Relaxed structures: ZrMo2

One point defect at a time was put into ZrMo2: Zr vacancy; Mo vacancy. The perfect cell has 24 atoms. Its lattice was held, and the atoms relaxed.

A neutral Zr vacancy in ZrMo2 (Fd-3m), 24-atom cell, relaxed in PBE (GPAW):
{"group": "P-43m", "cell": {"a": 7.604}, "sites": [["Mo", "4e", 0.3749, 0.3749, 0.6251], ["Mo", "12i", 0.1248, 0.1248, 0.6259], ["Zr", "3c", 0, 0.5, 0.5], ["Zr", "4e", 0.2481, 0.2481, 0.2481]]}

A neutral Mo vacancy in ZrMo2 (Fd-3m), 24-atom cell, relaxed in PBE (GPAW):
{"group": "R-3m", "cell": {"a": 10.754, "c": 13.171}, "sites": [["Mo", "9e", 0, 0.5, 0], ["Mo", "18g", 0, 0.2519, 0.5], ["Mo", "18h", 0.0806, 0.1611, 0.1597], ["Zr", "6c", 0, 0, 0.3727], ["Zr", "18h", 0.0078, 0.5039, 0.3761]]}
